Cd5ZnTeS3Se2 (Cm)

Cd5ZnTeS3Se2 was derived from Cd5ZnS4Se2 (Cm; itself made from CdS by substitution) by replacing 25% of the S by Te in an ordered pattern.

Structure relaxed by HSE06 in our DFT code. Also run on that structure: the hybrid HISS+SOC (our DFT code). Relaxed separately: r2SCAN (our DFT code).

Computing times, on virtual CPUs of a shared Intel Xeon server
Method | k-points | One run
HSE06 (our DFT code) | 6×4×6 | 6.3 min on 8 CPUs
r2SCAN (our DFT code) | 6×4×6 | 3.6 min on 8 CPUs
mBEEF (VASP) | 6×4×6 | not given
HISS+SOC (our DFT code) | 4×2×4 | 15 min on 8 CPUs
One run is the wall time to compute the 12-atom cell from scratch, at fixed geometry with those k-points, plus any analysis of its bands, orbitals and charges, which differs between methods.

The formation energy's elemental references include the S8 molecule. HISS is a doubly range-separated hybrid on PBE, with exact exchange only at middle range.

The crystal is monoclinic (Cm). Its primitive cell in extended XYZ format, in Å:
12
Lattice="0 4.2332 0 -0.0033 0 6.9304 11.0752 -2.1166 -0.0053" pbc="T T T"
Te 1.169 2.117 0.874
S 9.596 0 4.246
S 5.063 0 0.823
S 6.297 2.117 4.273
Zn 8.553 2.117 3.523
Se 2.559 0 4.288
Se 8.552 2.117 1.017
Cd 1.055 2.117 3.672
Cd 9.641 0 6.802
Cd 5.095 0 3.386
Cd 2.692 0 6.915
Cd 6.157 2.117 6.846

Zn has 3 S at 2.38 to 2.47 and 1 Se at 2.51 Å.

Property | Method and value
Band gap (eV) | HSE06 gives 1.10, r2SCAN gives 0.66, HISS+SOC gives 1.37
Formation energy (eV/atom) | HSE06 gives −0.732, r2SCAN gives −0.741
Volume per atom (Å³) | HSE06 gives 27.08, r2SCAN gives 26.90
Harmonic-mean electron mass (m_e) | r2SCAN gives 0.124
Harmonic-mean hole mass (m_e) | r2SCAN gives 0.33

In HSE06 the gap is direct. Local-orbital LDA in the program CP2K disagrees on the band gap, giving 0.00 eV. PBEsol in our DFT code disagrees on the band gap, giving 0.16 eV.

At 0 K, PBEsol in our DFT code finds no imaginary vibration at the zone centre. Its HSE06 energy of mixing from Cd5ZnS4Se2 and Cd5ZnTe4Se2 in the Cm structure is +24 meV/atom.